Relaxed structures: LiCa4GaAs4

One point defect at a time was put into LiCa4GaAs4: Ca vacancy (6-fold site); Li interstitial. The perfect cell has 30 atoms. Its lattice was held, and the atoms relaxed.

A neutral Ca vacancy (6-fold site) in LiCa4GaAs4 (Cm), 30-atom cell, relaxed in PBE:
29
Lattice="7.2264 4.2374 0.0003 0.0419 6.3562 8.0156 0.0419 -6.3562 8.0156" pbc="T T T"
Li 0.557 -0.112 1.52
As 0.039 2.063 2.705
As 7.179 2.103 2.809
Ca 2.875 2.11 3.218
Ca 6.629 4.275 4.7
As 3.666 4.245 5.232
As 3.492 -0.012 5.315
Ga 4.266 -2.165 6.542
Ga 4.283 2.116 6.546
Ga 4.305 6.412 6.503
As 6.792 2.111 6.936
As 6.799 6.334 6.957
Ca 1.59 4.255 7.291
Ca 1.587 -4.229 7.735
Ca 1.625 -0.022 7.662
Ca 5.361 0.015 8.624
Ca 5.375 4.241 8.58
Ca 5.396 8.46 8.587
As 3.21 2.157 8.921
As 3.228 6.311 8.93
As 3.266 -2.111 9
Li 0.588 2.21 9.505
Li 0.57 -2.104 9.688
As 7.273 4.303 10.732
Ca 2.89 4.216 11.193
Ca 2.874 0.029 11.258
Ca 6.642 6.31 12.744
As 3.345 2.127 13.387
As 6.8 4.268 14.998

A neutral Li interstitial in LiCa4GaAs4 (Cm), 30-atom cell, relaxed in PBE:
31
Lattice="7.2264 4.2374 0.0003 0.0419 6.3562 8.0156 0.0419 -6.3562 8.0156" pbc="T T T"
Li 0.606 -0.039 1.444
Li 5.308 4.213 2.726
As 7.154 6.252 2.732
As 7.118 2.198 2.756
Ca 2.842 2.025 3.13
Ca 7.098 4.226 4.892
As 3.825 4.222 5.135
As 3.479 -0.011 5.346
Ga 4.394 6.339 6.401
Ga 4.306 -2.117 6.496
Ga 4.35 2.139 6.452
As 6.918 2.096 6.948
As 6.946 6.382 6.922
Ca 1.782 4.251 7.379
Ca 1.707 -4.252 7.538
Ca 1.724 0.001 7.796
Ca 5.47 8.412 8.444
Ca 5.455 0.057 8.471
Ca 5.487 4.252 8.553
As 3.343 2.181 8.945
As 3.322 6.328 8.883
As 3.386 -2.148 9.038
Li 0.612 -2.182 9.614
Li 0.608 2.217 9.558
As 0.124 0.022 10.711
Ca 2.874 4.245 11.122
Ca 2.93 0.087 11.229
Ca 6.567 2.129 12.594
Ca 6.554 6.357 12.626
As 3.635 2.15 13.305
As 6.903 4.241 14.859
